IrCoCu2Al4 (Cmm2)

The starting structure is that of IrCuAl2 (Cmme), with 1/2 of the Ir replaced by Co in one ordered arrangement.

Method
The geometry is from PBE (420 eV cutoff) under symmetry constraints. Values from the machine-learned potential MACE-MPA-0 follow a separate relaxation.

Computing times, on virtual CPUs of a shared Intel Xeon (Granite Rapids) server
Method | k-points | One run
PBE | 8×8×7 | 1.8 min on 1 CPU
r2SCAN | 8×8×7 | 60 s on 1 CPU
MACE-MPA-0 | n/a | under 1 s on 1 CPU
One run is the wall time to compute the 8-atom cell from scratch, at fixed geometry with those k-points, plus any analysis of its bands, orbitals and charges, which differs between methods.

The density of states is a broadened average over interpolated bands, and can be 20% or more from the value at the Fermi level itself. The properties listed below are for a state with no moment on Co. The k-mesh alone can make changes of about 3% in the density of states, so its trend here is hardly resolved.

Structure
The crystal is orthorhombic, Cmm2 (No. 35), with a = 5.068 Å, b = 8.035 Å, c = 5.155 Å. Its sites are Al 4c (1/4, 1/4, 0.492), 2a (0, 0, 0.178), 2b (0, 1/2, 0.828); Co 2b (0, 1/2, 0.324); Cu 4c (1/4, 1/4, 0.004); Ir 2a (0, 0, 0.679).

Stability
At 0 K, PBE finds no imaginary vibration at the zone centre.

Properties
Property | PBE | MACE-MPA-0
Formation energy (eV/atom) | −0.523 | −0.525
Volume per atom (Å³) | 13.12 | 13.00
Bulk modulus (GPa) | n/a | 172
Density of states at E_F (states/eV per atom) | 0.09 | n/a
Highest phonon at Γ (cm⁻¹) | 499 | 471

It has no band gap in PBE.